Ag4In (P-6m2)

The starting structure is that of Ag (P6_3/mmc), with 1/5 of the Ag replaced by In in one ordered arrangement.

Method
The DFT code relaxed the cell in PBEsol, with the DFT code's soft PAW datasets, plane waves to 420 eV, Gaussian smearing of 0.1 eV. A copy was also relaxed with the machine-learned potential SevenNet-l3i5.

Computing times, on virtual CPUs of a shared Intel Xeon (Granite Rapids) server
Method | k-points | One run
PBEsol | 12×12×2 | 3 min on 1 CPU
r2SCAN | 12×12×2 | 2.7 min on 1 CPU
SevenNet-l3i5 | n/a | under 1 s on 1 CPU
One run is the wall time to compute the 10-atom cell from scratch, at fixed geometry with those k-points, plus any analysis of its bands, orbitals and charges, which differs between methods.

The density of states is a broadened average over interpolated bands, and can be 20% or more from the value at the Fermi level itself.

Structure
The crystal is hexagonal (P-6m2). Its primitive cell in extended XYZ format, in Å:
10
Lattice="-1.4935 2.5868 0 -1.4935 -2.5868 0 0 0 23.1741" pbc="T T T"
Ag -1.493 -0.862 13.845
Ag -1.493 0.862 16.107
Ag -1.493 -0.862 18.372
Ag -1.493 -0.862 0
Ag -1.493 -0.862 4.802
Ag -1.493 0.862 7.067
Ag -1.493 -0.862 9.329
Ag -1.493 0.862 11.587
In -1.493 0.862 20.759
In -1.493 0.862 2.415

Properties
Formation energy (eV/atom): PBEsol gives 0.034, SevenNet-l3i5 gives 0.031
Volume per atom (Å³): PBEsol gives 17.91, SevenNet-l3i5 gives 19.27
Bulk modulus (GPa): SevenNet-l3i5 gives 73
Density of states at E_F (states/eV per atom): PBEsol gives 0.25
Highest phonon at Γ (cm⁻¹): PBEsol gives 179, SevenNet-l3i5 gives 153

It has no band gap in PBEsol.

Stability
At 0 K, PBEsol finds no imaginary vibration at the zone centre. In PBEsol it is unstable against its elements.